Relaxed structures: TiVCo2Si2

A uniaxial stress strained TiVCo2Si2 along [001]. Positive strain is tensile. Indices refer to the conventional cell of the ordered crystal (Pmc21). The atoms and the rest of the lattice relaxed, so that the only stress is the imposed one.

TiVCo2Si2 (Pmc21), -2.4% uniaxial strain along [001], relaxed in PBE (VASP):
{"group": "Pmc2_1", "cell": {"a": 3.666, "b": 6.9, "c": 5.878}, "sites": [["Co", "2a", 0, 0.1899, 0.1454], ["Co", "2b", 0.5, 0.3107, 0.849], ["Si", "2a", 0, 0.123, 0.7694], ["Si", "2b", 0.5, 0.3624, 0.232], ["Ti", "2a", 0, 0.4335, 0.5257], ["V", "2b", 0.5, 0.0629, 0.4784]]}

TiVCo2Si2 (Pmc21), -1.2% uniaxial strain along [001], relaxed in PBE (VASP):
{"group": "Pmc2_1", "cell": {"a": 3.648, "b": 6.885, "c": 5.951}, "sites": [["Co", "2a", 0, 0.1889, 0.144], ["Co", "2b", 0.5, 0.311, 0.8509], ["Si", "2a", 0, 0.1236, 0.7702], ["Si", "2b", 0.5, 0.3627, 0.2314], ["Ti", "2a", 0, 0.4331, 0.5244], ["V", "2b", 0.5, 0.0639, 0.479]]}

TiVCo2Si2 (Pmc21), +1.2% uniaxial strain along [001], relaxed in PBE (VASP):
{"group": "Pmc2_1", "cell": {"a": 3.613, "b": 6.858, "c": 6.095}, "sites": [["Co", "2a", 0, 0.187, 0.1411], ["Co", "2b", 0.5, 0.3119, 0.8544], ["Si", "2a", 0, 0.1244, 0.7714], ["Si", "2b", 0.5, 0.3631, 0.2306], ["Ti", "2a", 0, 0.4321, 0.5224], ["V", "2b", 0.5, 0.0656, 0.48]]}

TiVCo2Si2 (Pmc21), +2.4% uniaxial strain along [001], relaxed in PBE (VASP):
{"group": "Pmc2_1", "cell": {"a": 3.596, "b": 6.846, "c": 6.168}, "sites": [["Co", "2a", 0, 0.1861, 0.1396], ["Co", "2b", 0.5, 0.3123, 0.8561], ["Si", "2a", 0, 0.1246, 0.7718], ["Si", "2b", 0.5, 0.3633, 0.2303], ["Ti", "2a", 0, 0.4315, 0.5216], ["V", "2b", 0.5, 0.0663, 0.4805]]}

TiVCo2Si2 (Pmc21), +2.4% uniaxial strain along [001], other dimensions held, relaxed in PBE (VASP):
{"group": "Pmc2_1", "cell": {"a": 3.63, "b": 6.871, "c": 6.168}, "sites": [["Co", "2a", 0, 0.1865, 0.1399], ["Co", "2b", 0.5, 0.3119, 0.8558], ["Si", "2a", 0, 0.1249, 0.7717], ["Si", "2b", 0.5, 0.3626, 0.2304], ["Ti", "2a", 0, 0.4325, 0.5214], ["V", "2b", 0.5, 0.0653, 0.4808]]}
